Relaxed structures: BVC2

In BVC2, every V atom was replaced by Nb or Ta. Each began in the structure of BVC2, and the atoms and the lattice relaxed within its symmetry.

BTaC2 (P63mc), held on the lattice of BVC2, relaxed in PBEsol (GPAW):
{"group": "P6_3mc", "cell": {"a": 2.93, "c": 9.451}, "sites": [["B", "2b", "1/3", "2/3", 0.4653], ["C", "2a", 0, 0, 0.448], ["C", "2b", "1/3", "2/3", 0.294], ["Ta", "2a", 0, 0, 0.1687]]}
